Crystal record: SrTiPt (P4/nmm)

This crystal was modelled from SrHfPt (P4/nmm) by replacing Hf by Ti.

r2SCAN: meta-GGA DFT (our DFT code), gave the structure
HSE06: hybrid DFT (our DFT code), relaxed for itself

Computing times, on virtual CPUs of a shared AMD EPYC server
Method | k-points | One run
r2SCAN (our DFT code) | 8×8×5 | 35 s on 1 CPU
LAK (VASP) | 8×8×5 | not given
MS0 (VASP) | 8×8×5 | not given
HSE06 (our DFT code) | 7×7×4 | 50 s on 4 CPUs
HSE12s (our DFT code) | 7×7×4 | 72 s on 4 CPUs
PBEsol+DMFT (w2dynamics) | 8×8×6 | not given
One run is the wall time to compute the 6-atom cell from scratch, at fixed geometry with those k-points, plus any analysis of its bands, orbitals and charges, which differs between methods. DMFT's k-points and times are for primitive cells, which can have fewer atoms, and one run covers its bands and all the iterations of its loop.

The plasma energy is the unscreened one, from the bands' slopes on the Fermi surface, which was sampled on a fine grid of its own, and not on the k-mesh. It is not the plasmon's energy, which is shifted by transitions between bands. Among metals that have been measured, Drude fits to optical data mostly come within 10% of such values for simple and noble metals. They are up to about 40% lower for transition metals and their compounds, and lower still for strongly correlated ones. The mean over directions is a root mean square, and can be far from the value in any one direction: here the values in the basal plane and along c differ by a factor of up to 2.8. Spin-orbit coupling can matter with Pt: in tests on metals with 5d elements, it lowered the plasma energy by 5% typically and 17% at most. The resistivity is only the part that phonons cause in a perfect, ordered crystal, by the Boltzmann equation with harmonic phonons and no thermal expansion. In tests, half of 74 compounds measured 1.1 to 2 times r2SCAN's value, or 1.2 to 2.1 times PBEsol's, in part from their defects. A quarter measured more, carbides often several times as much, and a few about a third less than was computed. Spin-orbit coupling is left out, and can matter with Pt: in tests with Ta, W, Re, Ir and Pt, leaving it out put the resistivity 4 to 36% low. The mean over directions is the inverse of the mean conductivity, and is near a polycrystal's value. HSE06 tends to make a metal's bands too wide and its moments too large, so a GGA is often nearer to measurement.

The crystal is tetragonal (P4/nmm). Its primitive cell in POSCAR format:
SrTiPt
1.0
4.499 0 0
0 4.499 0
0 0 7.385
Sr Ti Pt
2 2 2
Direct
0.5 0 0.351
0 0.5 0.649
0 0 0
0.5 0.5 0
0.5 0 0.8332
0 0.5 0.1668

At 0 K, r2SCAN finds no imaginary vibration in a supercell of 108 atoms.

Formation energy (eV/atom): r2SCAN gives −0.728, HSE06 gives −0.695
Volume per atom (Å³): r2SCAN gives 24.91, HSE06 gives 25.23
Resistivity from phonons at 300 K (mean over directions), in μΩ cm: r2SCAN gives 34.0
Drude plasma energy (mean over directions), in eV: r2SCAN gives 3.36

It has no band gap in r2SCAN. It has none in HSE06 or HSE12s either. Dynamical mean-field theory (PBEsol+DMFT in w2dynamics; U = 3.7 eV and J = 0.57 eV on Ti d) describes the paramagnet at 600 K. Such results depend on U and J. The paramagnet is a Fermi liquid. It has a mass enhancement of 1.1 and no large unscreened d moment.